Crystal record: Sn2Pb3Ge5 (I-4m2)

This crystal was derived from Sn2Si3Ge5 (I-4m2; itself made from SiGe by substitution) by replacing Si by Pb.

Method
PBEsol: plane-wave DFT (VASP), gave the structure
PET-OMat-S: machine-learned potential, relaxed for itself
SCAN: meta-GGA DFT (VASP), relaxed for itself

Computing times, on virtual CPUs of a shared server
Method | k-points | One run
PBEsol (VASP) | 7×7×7 | 1.7 min on 6 CPUs
SCAN (VASP) | 7×7×7 | 5.5 min on 2 CPUs
PET-OMat-S | n/a | under 1 s on 1 CPU
One run is the wall time to compute the 10-atom cell from scratch, at fixed geometry with those k-points, plus any analysis of its bands, orbitals and charges, which differs between methods.

The density of states is a broadened average over interpolated bands, and can be 20% or more from the value at the Fermi level itself.

Properties
Property | Method and value
Formation energy (eV/atom) | PBEsol gives 0.191, PET-OMat-S gives 0.172, SCAN gives 0.151
Volume per atom (Å³) | PBEsol gives 30.36, PET-OMat-S gives 32.09, SCAN gives 30.58
Bulk modulus (GPa) | PET-OMat-S gives 40
Density of states at E_F (states/eV per atom) | PBEsol gives 0.14, SCAN gives 0.13

It has no band gap in PBEsol.

Stability
At 0 K, PET-OMat-S finds no imaginary vibration in a supercell of 40 atoms. In PBEsol it is unstable against its elements.

Structure
The crystal is tetragonal (I-4m2). Its primitive cell in POSCAR format:
Sn2Pb3Ge5
1.0
0 -4.4091 0
-4.4091 0 0
2.2046 -2.2046 -15.6145
Pb Ge Sn
3 5 2
Direct
0.6989 0.3011 0.6023
0.3011 0.6989 0.3977
0.5 0.5 0
0.25 0.25 0.5
0.8525 0.6475 0.295
0.4488 0.0512 0.1024
0.0512 0.4488 0.8976
0.6475 0.8525 0.705
0.9006 0.0994 0.1987
0.0994 0.9006 0.8013